Fe6Ga2N (Fm-3m)

This crystal was modelled from Sc6Ga2N (Fm-3m) by replacing Sc by Fe.

Method
Structure relaxed by r2SCAN in our DFT code. Relaxed separately: the hybrid HSE06 (our DFT code) and PBEsol (our DFT code).

Computing times, on virtual CPUs of a shared AMD EPYC server
Method | k-points | One run
r2SCAN (our DFT code) | 6×6×6 | 42 s on 1 CPU
PBEsol (our DFT code) | 6×6×6 | 28 s on 1 CPU
r2SCAN+SOC (VASP) | 6×6×6 | not given
mTASK (VASP) | 6×6×6 | not given
revTPSS (VASP) | 6×6×6 | not given
HSE06 (our DFT code) | 6×6×6 | 52 s on 8 CPUs
One run is the wall time to compute the 9-atom cell from scratch, at fixed geometry with those k-points, plus any analysis of its bands, orbitals and charges, which differs between methods.

r2SCAN tends to overstate a metal's moments. HSE06 tends to make a metal's bands too wide and its moments too large, so a GGA is often nearer to measurement. The density of states is a broadened average over interpolated bands, and can be 20% or more from the value at the Fermi level itself. Bulk Fe6Ga2N was computed with parallel spins. At its relaxed geometry under PBEsol, the lower of two antiparallel starts ends about 45 meV per magnetic atom higher, and no other order was tried. That test may not hold for r2SCAN, which finds much larger moments.

Properties
Property | Method and value
Formation energy (eV/atom) | r2SCAN gives −0.041, PBEsol gives −0.223
Spin moment per atom (μB) | r2SCAN gives 1.65, HSE06 gives 2.07, PBEsol gives 1.02
Volume per atom (Å³) | r2SCAN gives 11.57, PBEsol gives 10.58
Density of states at E_F (states/eV per atom) | r2SCAN gives 0.83, HSE06 gives 0.26

It has no band gap in r2SCAN, and the states at the Fermi level are mainly Fe d. It has none in HSE06 either. LDA in the program GPAW has no result, as it didn't converge within the allowed steps.

Stability
At 0 K, r2SCAN finds it unstable against strain, though PBEsol finds no imaginary vibration at the zone centre.

Structure
data_Fe6Ga2N
_symmetry_space_group_name_H-M 'Fm-3m'
_symmetry_Int_Tables_number 225
_cell_length_a 7.469
_cell_length_b 7.469
_cell_length_c 7.469
_cell_angle_alpha 90
_cell_angle_beta 90
_cell_angle_gamma 90
loop_
_atom_site_label
_atom_site_fract_x
_atom_site_fract_y
_atom_site_fract_z
N1 0 0 0
Fe1 0 0 0.2613
Ga1 0.25 0.25 0.25